Relaxed structures: CsCaBr3

A uniaxial stress strained CsCaBr3 along [001]. Positive strain is tensile. Indices refer to the conventional cell of the ordered crystal (Pm-3m). The atoms and the rest of the lattice relaxed, so that the only stress is the imposed one.

CsCaBr3 (Pm-3m), relaxed in r2SCAN (VASP):
{"group": "Pm-3m", "cell": {"a": 5.712}, "sites": [["Br", "3c", 0, 0.5, 0.5], ["Ca", "1b", 0.5, 0.5, 0.5], ["Cs", "1a", 0, 0, 0]]}

CsCaBr3 (Pm-3m), relaxed in AM05 (Quantum ESPRESSO):
{"group": "Pm-3m", "cell": {"a": 5.712}, "sites": [["Br", "3c", 0, 0.5, 0.5], ["Ca", "1b", 0.5, 0.5, 0.5], ["Cs", "1a", 0, 0, 0]]}

CsCaBr3 (Pm-3m), relaxed in r2SCAN+D3(BJ) (GPAW):
{"group": "Pm-3m", "cell": {"a": 5.675}, "sites": [["Br", "3c", 0, 0.5, 0.5], ["Ca", "1b", 0.5, 0.5, 0.5], ["Cs", "1a", 0, 0, 0]]}

CsCaBr3 (Pm-3m), -0.5% uniaxial strain along [001], relaxed in r2SCAN (VASP):
{"group": "P4/mmm", "cell": {"a": 5.717, "c": 5.684}, "sites": [["Br", "1c", 0.5, 0.5, 0], ["Br", "2e", 0, 0.5, 0.5], ["Ca", "1d", 0.5, 0.5, 0.5], ["Cs", "1a", 0, 0, 0]]}

CsCaBr3 (Pm-3m), -0.5% uniaxial strain along [001], relaxed in PBEsol (VASP):
{"group": "P4/mmm", "cell": {"a": 5.649, "c": 5.617}, "sites": [["Br", "1c", 0.5, 0.5, 0], ["Br", "2e", 0, 0.5, 0.5], ["Ca", "1d", 0.5, 0.5, 0.5], ["Cs", "1a", 0, 0, 0]]}

CsCaBr3 (Pm-3m), -0.5% uniaxial strain along [001], relaxed in AM05 (Quantum ESPRESSO):
{"group": "P4/mmm", "cell": {"a": 5.717, "c": 5.684}, "sites": [["Br", "1c", 0.5, 0.5, 0], ["Br", "2e", 0, 0.5, 0.5], ["Ca", "1d", 0.5, 0.5, 0.5], ["Cs", "1a", 0, 0, 0]]}

CsCaBr3 (Pm-3m), -0.5% uniaxial strain along [001], relaxed in r2SCAN+D3(BJ) (GPAW):
{"group": "P4/mmm", "cell": {"a": 5.679, "c": 5.647}, "sites": [["Br", "1c", 0.5, 0.5, 0], ["Br", "2e", 0, 0.5, 0.5], ["Ca", "1d", 0.5, 0.5, 0.5], ["Cs", "1a", 0, 0, 0]]}

CsCaBr3 (Pm-3m), +0.5% uniaxial strain along [001], relaxed in r2SCAN (VASP):
{"group": "P4/mmm", "cell": {"a": 5.708, "c": 5.741}, "sites": [["Br", "1c", 0.5, 0.5, 0], ["Br", "2e", 0, 0.5, 0.5], ["Ca", "1d", 0.5, 0.5, 0.5], ["Cs", "1a", 0, 0, 0]]}

CsCaBr3 (Pm-3m), +0.5% uniaxial strain along [001], relaxed in PBEsol (VASP):
{"group": "P4/mmm", "cell": {"a": 5.641, "c": 5.673}, "sites": [["Br", "1c", 0.5, 0.5, 0], ["Br", "2e", 0, 0.5, 0.5], ["Ca", "1d", 0.5, 0.5, 0.5], ["Cs", "1a", 0, 0, 0]]}

CsCaBr3 (Pm-3m), +0.5% uniaxial strain along [001], relaxed in AM05 (Quantum ESPRESSO):
{"group": "P4/mmm", "cell": {"a": 5.708, "c": 5.741}, "sites": [["Br", "1c", 0.5, 0.5, 0], ["Br", "2e", 0, 0.5, 0.5], ["Ca", "1d", 0.5, 0.5, 0.5], ["Cs", "1a", 0, 0, 0]]}

CsCaBr3 (Pm-3m), +0.5% uniaxial strain along [001], relaxed in r2SCAN+D3(BJ) (GPAW):
{"group": "P4/mmm", "cell": {"a": 5.671, "c": 5.704}, "sites": [["Br", "1c", 0.5, 0.5, 0], ["Br", "2e", 0, 0.5, 0.5], ["Ca", "1d", 0.5, 0.5, 0.5], ["Cs", "1a", 0, 0, 0]]}

CsCaBr3 (Pm-3m), +1% uniaxial strain along [001], relaxed in r2SCAN (VASP):
{"group": "P4/mmm", "cell": {"a": 5.704, "c": 5.77}, "sites": [["Br", "1c", 0.5, 0.5, 0], ["Br", "2e", 0, 0.5, 0.5], ["Ca", "1d", 0.5, 0.5, 0.5], ["Cs", "1a", 0, 0, 0]]}

CsCaBr3 (Pm-3m), +1% uniaxial strain along [001], relaxed in PBEsol (VASP):
{"group": "P4/mmm", "cell": {"a": 5.637, "c": 5.702}, "sites": [["Br", "1c", 0.5, 0.5, 0], ["Br", "2e", 0, 0.5, 0.5], ["Ca", "1d", 0.5, 0.5, 0.5], ["Cs", "1a", 0, 0, 0]]}

CsCaBr3 (Pm-3m), +1% uniaxial strain along [001], relaxed in AM05 (Quantum ESPRESSO):
{"group": "P4/mmm", "cell": {"a": 5.703, "c": 5.769}, "sites": [["Br", "1c", 0.5, 0.5, 0], ["Br", "2e", 0, 0.5, 0.5], ["Ca", "1d", 0.5, 0.5, 0.5], ["Cs", "1a", 0, 0, 0]]}

CsCaBr3 (Pm-3m), +1% uniaxial strain along [001], relaxed in r2SCAN+D3(BJ) (GPAW):
{"group": "P4/mmm", "cell": {"a": 5.667, "c": 5.732}, "sites": [["Br", "1c", 0.5, 0.5, 0], ["Br", "2e", 0, 0.5, 0.5], ["Ca", "1d", 0.5, 0.5, 0.5], ["Cs", "1a", 0, 0, 0]]}

CsCaBr3 (Pm-3m), +1% uniaxial strain along [001], other dimensions held, relaxed in r2SCAN (VASP):
{"group": "P4/mmm", "cell": {"a": 5.712, "c": 5.77}, "sites": [["Br", "1c", 0.5, 0.5, 0], ["Br", "2e", 0, 0.5, 0.5], ["Ca", "1d", 0.5, 0.5, 0.5], ["Cs", "1a", 0, 0, 0]]}

CsCaBr3 (Pm-3m), +1% uniaxial strain along [001], other dimensions held, relaxed in PBEsol (VASP):
{"group": "P4/mmm", "cell": {"a": 5.645, "c": 5.702}, "sites": [["Br", "1c", 0.5, 0.5, 0], ["Br", "2e", 0, 0.5, 0.5], ["Ca", "1d", 0.5, 0.5, 0.5], ["Cs", "1a", 0, 0, 0]]}

CsCaBr3 (Pm-3m), +1% uniaxial strain along [001], other dimensions held, relaxed in AM05 (Quantum ESPRESSO):
{"group": "P4/mmm", "cell": {"a": 5.712, "c": 5.769}, "sites": [["Br", "1c", 0.5, 0.5, 0], ["Br", "2e", 0, 0.5, 0.5], ["Ca", "1d", 0.5, 0.5, 0.5], ["Cs", "1a", 0, 0, 0]]}

CsCaBr3 (Pm-3m), +1% uniaxial strain along [001], other dimensions held, relaxed in r2SCAN+D3(BJ) (GPAW):
{"group": "P4/mmm", "cell": {"a": 5.675, "c": 5.732}, "sites": [["Br", "1c", 0.5, 0.5, 0], ["Br", "2e", 0, 0.5, 0.5], ["Ca", "1d", 0.5, 0.5, 0.5], ["Cs", "1a", 0, 0, 0]]}
